Relaxed structures: LiNbO3

In LiNbO3, a fraction x of the Li atoms was replaced by Na. Every composition used one cell of 20 atoms with 4 of these sites, and the atoms and the lattice relaxed.

NaLi3Nb4O12 (R3), relaxed in PBE (VASP):
{"group": "R3", "cell": {"a": 5.283, "c": 29.564}, "sites": [["Li", "3a", 0, 0, 0.1792], ["Li", "3a", 0, 0, 0.3201], ["Li", "3a", 0, 0, 0.8221], ["Na", "3a", 0, 0, 0.6796], ["Nb", "3a", 0, 0, 0.0754], ["Nb", "3a", 0, 0, 0.4293], ["Nb", "3a", 0, 0, 0.5706], ["Nb", "3a", 0, 0, 0.9257], ["O", "9b", 0.0111, 0.6375, 0.2855], ["O", "9b", 0.0127, 0.6353, 0.7899], ["O", "9b", 0.0472, 0.3465, 0.5438], ["O", "9b", 0.0697, 0.3485, 0.0468]]}

Na3LiNb4O12 (R3), relaxed in PBE (VASP):
{"group": "R3", "cell": {"a": 5.353, "c": 31.001}, "sites": [["Li", "3a", 0, 0, 0.8204], ["Na", "3a", 0, 0, 0.1794], ["Na", "3a", 0, 0, 0.3213], ["Na", "3a", 0, 0, 0.6797], ["Nb", "3a", 0, 0, 0.0759], ["Nb", "3a", 0, 0, 0.4288], ["Nb", "3a", 0, 0, 0.5722], ["Nb", "3a", 0, 0, 0.9239], ["O", "9b", 0.008, 0.6333, 0.7878], ["O", "9b", 0.0108, 0.615, 0.2846], ["O", "9b", 0.0643, 0.3442, 0.0491], ["O", "9b", 0.0709, 0.3457, 0.5445]]}
